Relaxed structures: BaHfP2O8

In BaHfP2O8, one O atom in 32 (site 3 of 3) was replaced by S or As. All runs used one cell of 48 atoms, in which the atoms and the lattice relaxed.

BaHfP2O8 (C2/m), relaxed in r2SCAN+rVV10:
{"group": "C2/m", "cell": {"a": 8.416, "b": 5.309, "c": 7.851, "beta": 94.02}, "sites": [["Ba", "2a", 0, 0, 0], ["Hf", "2c", 0, 0, 0.5], ["O", "4i", 0.1862, 0.5, 0.1023], ["O", "4i", 0.234, 0, 0.5764], ["O", "8j", 0.0281, 0.2635, 0.3088], ["P", "4i", 0.1318, 0.5, 0.2816]]}

BaHfP2O8 (C2/m), relaxed in r2SCANh:
{"group": "C2/m", "cell": {"a": 8.542, "b": 5.301, "c": 7.883, "beta": 93.38}, "sites": [["Ba", "2a", 0, 0, 0], ["Hf", "2c", 0, 0, 0.5], ["O", "4i", 0.187, 0.5, 0.1009], ["O", "4i", 0.2277, 0, 0.5839], ["O", "8j", 0.0358, 0.2638, 0.3113], ["P", "4i", 0.1368, 0.5, 0.2809]]}

S substituting for O (site 3 of 3) in BaHfP2O8 (C2/m), 1 in 32, relaxed in HSE06:
48
Lattice="0.4532 5.3303 -7.9719 0.3731 -5.3593 -7.9963 -8.7001 -5.4096 -0.1038" pbc="T T T"
O -2.819 -3.706 -13.625
O -7.559 -4.063 -13.548
O -3.387 -1.119 -13.385
O -5.518 -2.842 -12.83
O -1.232 -0.044 -12.755
Hf -8.072 -5.465 -12.073
Hf -3.672 -2.661 -12.028
O -6.231 -5.4 -11.259
O -1.845 -2.66 -11.178
O -4.107 -4.216 -10.704
O 0.209 -1.476 -10.484
O -4.205 -1.369 -10.486
O 0.107 1.343 -10.502
P -5.031 -5.39 -10.322
P -5.105 -0.119 -10.288
P -0.668 -2.725 -10.205
P -0.728 2.623 -10.245
O -5.417 -5.266 -8.862
O -5.684 -0.123 -8.905
O -1.097 -2.77 -8.76
O -1.193 2.674 -8.814
Ba -8.187 -5.434 -8.083
Ba -3.955 -2.92 -8.123
Ba -8.233 -0.08 -8.061
Ba -3.91 -7.871 -8.023
O -6.692 -8.091 -7.283
O -2.44 -5.421 -7.211
O -6.692 -2.894 -7.199
O -2.047 0.093 -7.215
P -2.667 0.21 -5.853
P -7.143 -8.135 -5.844
P -2.856 -5.317 -5.761
P -7.205 -2.842 -5.782
S -4.367 -0.903 -5.745
O -8.157 -4.043 -5.555
O -8 -6.879 -5.546
O -3.6 -3.978 -5.542
O -7.99 -1.526 -5.538
O -6.115 -2.925 -4.706
O -1.728 -0.138 -4.699
Hf -4.23 -2.78 -3.974
Hf 0.186 -0.071 -3.993
O -6.611 -5.482 -3.424
O -2.334 -2.705 -3.286
O -0.283 -1.477 -2.552
O -4.672 -4.19 -2.54
O -4.64 -1.362 -2.508
O -0.222 1.358 -2.53

S substituting for O (site 3 of 3) in BaHfP2O8 (C2/m), 1 in 32, relaxed in PBEsol:
48
Lattice="0.474 5.3206 -7.8965 0.411 -5.3258 -7.9036 -8.5959 -5.3746 -0.0576" pbc="T T T"
O -2.681 -3.651 -13.554
O -7.425 -4.064 -13.403
O -7.568 -6.847 -13.343
O -3.326 -1.069 -13.31
O -5.374 -2.824 -12.684
O -1.218 0.027 -12.537
Hf -7.93 -5.416 -11.883
Hf -3.517 -2.611 -11.929
O -1.665 -2.654 -11.158
O -6.08 -5.283 -11.12
O -3.96 -4.085 -10.525
O -4.104 -6.606 -10.353
O -3.946 -1.263 -10.423
O 0.363 -1.481 -10.345
O 0.145 1.304 -10.31
P -4.888 -5.274 -10.157
P -4.961 -0.103 -10.161
P -0.561 -2.717 -10.087
P -0.685 2.604 -10.088
O -5.531 -0.264 -8.77
O -5.288 -5.18 -8.689
O -1.076 -2.701 -8.662
O -1.168 2.702 -8.653
Ba -3.85 -2.712 -8.016
Ba -3.858 -7.705 -7.91
Ba -8.062 -5.481 -7.94
Ba -8.1 -0.193 -7.934
O -6.594 -8.032 -7.224
O -2.311 -5.328 -7.136
O -6.636 -2.837 -7.116
O -2.042 -0.095 -7.145
P -7.036 -8.111 -5.771
P -2.661 0.176 -5.79
P -2.803 -5.23 -5.701
P -7.162 -2.829 -5.694
S -4.434 -0.821 -5.607
O -8.103 -4.056 -5.487
O -3.577 -3.891 -5.499
O -7.916 -6.863 -5.449
O -6.089 -2.906 -4.586
O -1.741 -0.161 -4.597
Hf -4.193 -2.72 -3.904
Hf 0.187 -0.096 -3.941
O -6.485 -5.484 -3.388
O -2.294 -2.715 -3.235
O -0.231 -1.498 -2.487
O -4.657 -4.074 -2.412
O -0.151 1.304 -2.436

S substituting for O (site 3 of 3) in BaHfP2O8 (C2/m), 1 in 32, relaxed in r2SCAN:
48
Lattice="0.5004 5.3256 -7.9572 0.4331 -5.3307 -7.9644 -8.5974 -5.3831 -0.0318" pbc="T T T"
O -2.638 -3.659 -13.617
O -7.525 -6.851 -13.417
O -7.413 -4.047 -13.449
O -3.298 -1.077 -13.387
O -5.351 -2.836 -12.752
O -1.197 0.007 -12.62
Hf -3.488 -2.618 -12
Hf 0.695 -0.042 -11.917
O -6.045 -5.303 -11.19
O -1.633 -2.658 -11.222
O -3.928 -4.115 -10.61
O -3.922 -1.277 -10.485
O 0.383 -1.478 -10.425
O 0.188 1.328 -10.418
P -4.857 -5.293 -10.235
P -0.52 -2.719 -10.173
P -4.913 -0.104 -10.237
P -0.643 2.616 -10.184
O -5.259 -5.187 -8.775
O -5.476 -0.221 -8.847
O -1.121 2.686 -8.753
O -1.02 -2.731 -8.749
Ba -3.804 -2.747 -8.063
Ba -3.845 -7.785 -7.971
Ba -8.034 -5.428 -7.98
Ba -8.066 -0.138 -7.964
O -6.594 -8.084 -7.22
O -2.039 -0.056 -7.177
O -2.314 -5.335 -7.144
O -6.631 -2.86 -7.11
P -7.034 -8.122 -5.771
P -2.642 0.185 -5.817
P -2.806 -5.25 -5.716
P -7.157 -2.829 -5.695
S -4.409 -0.817 -5.645
O -7.887 -6.862 -5.468
O -8.102 -4.042 -5.479
O -3.573 -3.917 -5.509
O -6.087 -2.906 -4.595
O -1.723 -0.172 -4.643
Hf 0.207 -0.094 -3.972
Hf -4.181 -2.723 -3.927
O -6.464 -5.495 -3.392
O -2.276 -2.703 -3.262
O -4.62 -4.101 -2.451
O -0.226 -1.491 -2.512
O -4.518 -1.292 -2.459
O -0.127 1.324 -2.479

S substituting for O (site 3 of 3) in BaHfP2O8 (C2/m), 1 in 32, relaxed in r2SCAN+rVV10:
48
Lattice="0.5284 5.3112 -7.9238 0.473 -5.3013 -7.9199 -8.4612 -5.3523 0.0178" pbc="T T T"
O -2.506 -3.61 -13.562
O -3.249 -1.036 -13.351
O -7.418 -6.819 -13.31
O -7.276 -4.032 -13.341
O -5.214 -2.83 -12.637
O -1.185 0.02 -12.485
Hf -3.342 -2.563 -11.935
Hf 0.728 -0.048 -11.845
O -1.47 -2.664 -11.207
O -5.863 -5.243 -11.12
O -3.784 -4.019 -10.498
O -3.685 -1.194 -10.428
O -3.888 -6.527 -10.344
O 0.51 -1.485 -10.342
O 0.254 1.3 -10.319
P -4.735 -0.072 -10.177
P -4.694 -5.217 -10.145
P -0.405 -2.72 -10.11
P -0.567 2.598 -10.116
O -5.303 -0.236 -8.793
O -5.116 -5.142 -8.69
O -0.951 -2.713 -8.703
O -1.073 2.688 -8.696
Ba -3.672 -2.653 -7.998
Ba -3.768 -7.721 -7.92
Ba -7.861 -5.416 -7.88
Ba -7.887 -0.158 -7.871
O -6.471 -8.075 -7.146
O -2.216 -5.284 -7.077
O -2.007 -0.119 -7.124
O -6.53 -2.839 -7.034
P -2.61 0.186 -5.775
P -6.916 -8.103 -5.698
P -2.765 -5.2 -5.671
P -7.072 -2.816 -5.624
S -4.41 -0.754 -5.597
O -3.525 -3.858 -5.485
O -7.767 -6.839 -5.405
O -8.006 -4.038 -5.415
O -1.723 -0.19 -4.58
O -6.022 -2.877 -4.504
Hf -4.102 -2.659 -3.897
Hf 0.222 -0.114 -3.945
O -6.292 -5.488 -3.383
O -2.191 -2.703 -3.262
O -0.157 -1.508 -2.473
O -4.532 -4.017 -2.396
O -0.05 1.289 -2.428

S substituting for O (site 3 of 3) in BaHfP2O8 (C2/m), 1 in 32, relaxed in r2SCANh:
48
Lattice="0.4954 5.315 -7.95 0.4271 -5.3221 -7.9586 -8.5898 -5.3741 -0.038" pbc="T T T"
O -2.644 -3.654 -13.603
O -7.519 -6.841 -13.409
O -7.41 -4.04 -13.441
O -3.299 -1.076 -13.373
O -5.353 -2.832 -12.751
O -1.201 0.003 -12.617
Hf -3.497 -2.616 -11.991
Hf 0.687 -0.043 -11.907
O -6.05 -5.3 -11.18
O -1.647 -2.656 -11.206
O -3.939 -4.114 -10.607
O -3.939 -1.281 -10.476
O 0.365 -1.477 -10.419
O 0.178 1.326 -10.413
P -4.863 -5.29 -10.232
P -0.532 -2.715 -10.166
P -4.918 -0.105 -10.232
P -0.649 2.611 -10.179
O -5.259 -5.184 -8.775
O -5.48 -0.211 -8.845
O -1.126 2.682 -8.753
O -1.027 -2.729 -8.744
Ba -3.809 -2.753 -8.061
Ba -3.844 -7.775 -7.967
Ba -8.031 -5.422 -7.98
Ba -8.065 -0.137 -7.963
O -6.595 -8.068 -7.216
O -2.036 -0.043 -7.17
O -2.319 -5.331 -7.138
O -6.626 -2.855 -7.107
P -7.031 -8.108 -5.771
P -2.638 0.189 -5.814
P -2.805 -5.244 -5.713
P -7.148 -2.824 -5.695
S -4.398 -0.817 -5.647
O -7.88 -6.851 -5.466
O -8.09 -4.034 -5.478
O -3.567 -3.913 -5.506
O -6.078 -2.902 -4.601
O -1.72 -0.17 -4.645
Hf 0.205 -0.093 -3.969
Hf -4.177 -2.721 -3.927
O -6.464 -5.483 -3.388
O -2.275 -2.697 -3.259
O -4.615 -4.1 -2.458
O -0.231 -1.488 -2.514
O -4.52 -1.294 -2.463
O -0.136 1.324 -2.48

As substituting for O (site 3 of 3) in BaHfP2O8 (C2/m), 1 in 32, spin-polarized, relaxed in HSE06:
48
Lattice="0.4504 5.2979 -7.9986 0.3121 -5.3938 -8.0719 -8.7865 -5.4571 -0.1661" pbc="T T T"
O -7.613 -4.164 -13.705
O -2.806 -3.639 -13.632
O -3.491 -1.072 -13.29
O -1.221 -0.102 -12.976
O -5.586 -2.931 -12.933
Hf -8.187 -5.574 -12.257
Hf -3.776 -2.689 -12.061
O -6.336 -5.522 -11.456
O -2.006 -2.682 -11.076
O -4.222 -4.34 -10.838
O 0.14 -1.533 -10.617
O 0.063 1.274 -10.632
P -5.172 -5.503 -10.476
O -4.411 -1.496 -10.46
P -5.245 -0.188 -10.373
P -0.719 -2.771 -10.254
P -0.765 2.553 -10.338
O -5.609 -5.345 -9.036
O -5.883 -0.061 -9.025
O -1.202 2.585 -8.898
O -0.998 -2.817 -8.769
Ba -8.317 -5.555 -8.198
Ba -4.126 -3.168 -8.243
Ba -3.852 2.583 -8.087
Ba 0.299 -5.354 -8.045
O -6.724 -8.11 -7.368
O -2.669 -5.543 -7.303
O -6.693 -3.014 -7.259
O -2.057 0.242 -7.255
P -7.198 -8.192 -5.938
P -7.245 -2.947 -5.855
As -4.614 -0.783 -5.898
P -2.669 0.29 -5.875
P -2.939 -5.341 -5.828
O -8.228 -4.125 -5.66
O -8.079 -6.956 -5.635
O -3.586 -3.943 -5.638
O -8.009 -1.614 -5.633
O -6.182 -3.057 -4.754
O -1.711 -0.139 -4.76
Hf -4.289 -2.841 -4.034
Hf 0.18 -0.097 -4.028
O -6.702 -5.543 -3.521
O -2.396 -2.737 -3.321
O -4.726 -4.293 -2.626
O -0.319 -1.515 -2.615
O -0.271 1.336 -2.581
O -4.723 -1.446 -2.547

As substituting for O (site 3 of 3) in BaHfP2O8 (C2/m), 1 in 32, spin-polarized, relaxed in PBEsol:
48
Lattice="0.5276 5.2937 -7.9183 0.4385 -5.3199 -7.9406 -8.5956 -5.3797 -0.0211" pbc="T T T"
O -2.498 -3.592 -13.606
O -7.315 -4.101 -13.408
O -3.237 -1.032 -13.381
O -7.524 -6.896 -13.306
O -5.25 -2.83 -12.734
O -1.134 0.05 -12.588
Hf -3.387 -2.578 -11.994
Hf -7.855 -5.433 -11.881
O -5.989 -5.229 -11.156
O -1.546 -2.628 -11.196
O -3.845 -4.063 -10.582
O -3.804 -1.228 -10.494
O 0.512 -1.509 -10.382
O 0.191 1.25 -10.323
P -4.79 -5.238 -10.199
P -4.901 -0.158 -10.175
P -0.449 -2.715 -10.12
P -0.665 2.534 -10.09
O -5.432 -0.432 -8.783
O -5.173 -5.144 -8.728
O -0.983 -2.643 -8.701
O -1.136 2.609 -8.649
Ba -3.654 -2.717 -8.086
Ba -3.854 -7.68 -7.944
Ba -8.064 -5.503 -7.912
Ba -7.949 -0.312 -7.876
O -6.585 -8.008 -7.224
O -2.259 -5.247 -7.171
O -6.696 -2.902 -7.082
O -2.055 -0.184 -7.142
P -6.997 -8.111 -5.763
P -2.673 0.176 -5.796
P -2.762 -5.167 -5.739
As -4.734 -0.672 -5.654
P -7.196 -2.911 -5.649
O -8.177 -4.106 -5.451
O -3.537 -3.823 -5.533
O -7.896 -6.887 -5.408
O -6.12 -3.059 -4.553
O -1.761 -0.205 -4.593
Hf -4.224 -2.747 -3.906
Hf 0.16 -0.14 -3.929
O -6.501 -5.56 -3.352
O -2.333 -2.781 -3.205
O -0.283 -1.528 -2.47
O -4.474 -1.265 -2.474
O -4.753 -4.046 -2.352
O -0.118 1.267 -2.402

As substituting for O (site 3 of 3) in BaHfP2O8 (C2/m), 1 in 32, spin-polarized, relaxed in r2SCAN:
48
Lattice="0.5278 5.3024 -7.9683 0.4261 -5.3479 -8.0045 -8.6148 -5.4084 -0.0355" pbc="T T T"
O -2.505 -3.612 -13.664
O -7.37 -4.115 -13.481
O -7.544 -6.937 -13.427
O -3.284 -1.063 -13.438
O -5.29 -2.883 -12.828
O -1.171 -0.001 -12.677
Hf -3.433 -2.62 -12.063
Hf 0.711 -0.075 -11.948
O -6.036 -5.314 -11.241
O -1.599 -2.674 -11.239
O -3.902 -4.142 -10.685
O 0.435 -1.518 -10.454
O -3.86 -1.294 -10.539
O 0.189 1.273 -10.438
P -4.84 -5.309 -10.294
P -4.912 -0.178 -10.269
P -0.478 -2.752 -10.201
P -0.65 2.557 -10.197
O -5.475 -0.38 -8.889
O -5.225 -5.194 -8.831
O -0.98 -2.753 -8.776
O -1.114 2.622 -8.761
Ba -3.733 -2.807 -8.144
Ba -3.868 -7.807 -8.015
Ba -8.048 -5.484 -7.995
Ba -8.006 -0.231 -7.952
O -6.621 -8.102 -7.261
O -2.321 -5.308 -7.189
O -2.028 -0.09 -7.191
O -6.656 -2.923 -7.095
P -7.032 -8.16 -5.803
P -2.808 -5.225 -5.76
P -2.634 0.205 -5.835
P -7.19 -2.911 -5.682
As -4.676 -0.681 -5.717
O -3.565 -3.881 -5.551
O -7.894 -6.915 -5.472
O -8.157 -4.109 -5.497
O -1.726 -0.197 -4.652
O -6.136 -3.035 -4.571
Hf 0.192 -0.131 -3.973
Hf -4.223 -2.763 -3.94
O -6.484 -5.58 -3.413
O -2.321 -2.755 -3.25
O -0.268 -1.523 -2.52
O -4.514 -1.301 -2.488
O -0.1 1.297 -2.47
O -4.708 -4.113 -2.422

As substituting for O (site 3 of 3) in BaHfP2O8 (C2/m), 1 in 32, spin-polarized, relaxed in r2SCAN+rVV10:
48
Lattice="0.5535 5.2922 -7.9316 0.4714 -5.3179 -7.9528 -8.4678 -5.3738 0.0177" pbc="T T T"
O -2.37 -3.57 -13.599
O -7.234 -4.083 -13.361
O -3.225 -1.031 -13.407
O -7.425 -6.893 -13.312
O -5.146 -2.871 -12.702
O -1.159 0.011 -12.532
Hf -3.276 -2.563 -11.99
Hf 0.746 -0.074 -11.871
O -5.837 -5.241 -11.175
O -1.422 -2.668 -11.217
O -3.738 -4.042 -10.564
O -3.613 -1.202 -10.479
O 0.579 -1.517 -10.363
O 0.26 1.255 -10.335
P -4.665 -5.227 -10.199
P -4.724 -0.145 -10.2
P -0.349 -2.743 -10.13
P -0.574 2.545 -10.119
O -5.288 -0.401 -8.826
O -5.08 -5.14 -8.744
O -0.896 -2.725 -8.723
O -1.063 2.624 -8.693
Ba -3.582 -2.708 -8.065
Ba -3.782 -7.745 -7.954
Ba -7.86 -5.454 -7.885
Ba -7.823 -0.23 -7.855
O -6.486 -8.086 -7.178
O -2.211 -5.247 -7.117
O -1.996 -0.154 -7.13
O -6.547 -2.902 -7.009
P -2.603 0.205 -5.787
P -6.904 -8.132 -5.722
P -2.761 -5.179 -5.711
As -4.663 -0.634 -5.669
P -7.102 -2.89 -5.603
O -3.521 -3.834 -5.516
O -7.759 -6.879 -5.403
O -8.06 -4.095 -5.424
O -1.73 -0.214 -4.581
O -6.071 -3.001 -4.47
Hf -4.144 -2.704 -3.903
Hf 0.207 -0.145 -3.942
O -6.303 -5.573 -3.396
O -2.237 -2.755 -3.241
O -0.204 -1.533 -2.474
O -4.357 -1.234 -2.452
O -4.618 -4.032 -2.357
O -0.017 1.268 -2.416

As substituting for O (site 3 of 3) in BaHfP2O8 (C2/m), 1 in 32, spin-polarized, relaxed in r2SCANh:
48
Lattice="0.5216 5.2921 -7.9603 0.4169 -5.342 -7.9997 -8.6093 -5.4026 -0.045" pbc="T T T"
O -2.517 -3.612 -13.65
O -7.377 -4.109 -13.475
O -7.539 -6.929 -13.427
O -3.292 -1.067 -13.422
O -5.299 -2.887 -12.828
O -1.178 -0.01 -12.677
Hf -3.448 -2.624 -12.055
Hf 0.699 -0.078 -11.94
O -6.048 -5.319 -11.235
O -1.619 -2.675 -11.225
O -3.917 -4.151 -10.687
O -3.885 -1.31 -10.527
O 0.408 -1.516 -10.448
O 0.177 1.274 -10.437
P -4.853 -5.313 -10.294
P -4.921 -0.184 -10.265
P -0.496 -2.751 -10.194
P -0.658 2.554 -10.193
O -5.489 -0.37 -8.888
O -5.234 -5.193 -8.836
O -0.993 -2.761 -8.772
O -1.119 2.619 -8.761
Ba -3.756 -2.823 -8.143
Ba -3.869 -7.806 -8.012
Ba -8.046 -5.477 -8
Ba -8.014 -0.223 -7.955
O -6.624 -8.094 -7.26
O -2.334 -5.31 -7.185
O -2.02 -0.072 -7.186
O -6.646 -2.922 -7.093
P -7.033 -8.149 -5.806
P -2.813 -5.224 -5.757
P -2.626 0.209 -5.833
P -7.181 -2.907 -5.685
As -4.66 -0.684 -5.72
O -7.886 -6.904 -5.476
O -8.146 -4.1 -5.5
O -3.562 -3.882 -5.548
O -1.721 -0.194 -4.656
O -6.129 -3.03 -4.578
Hf 0.193 -0.127 -3.971
Hf -4.221 -2.765 -3.939
O -6.484 -5.57 -3.415
O -2.322 -2.747 -3.249
O -0.273 -1.518 -2.523
O -4.523 -1.309 -2.489
O -0.107 1.299 -2.474
O -4.7 -4.121 -2.432
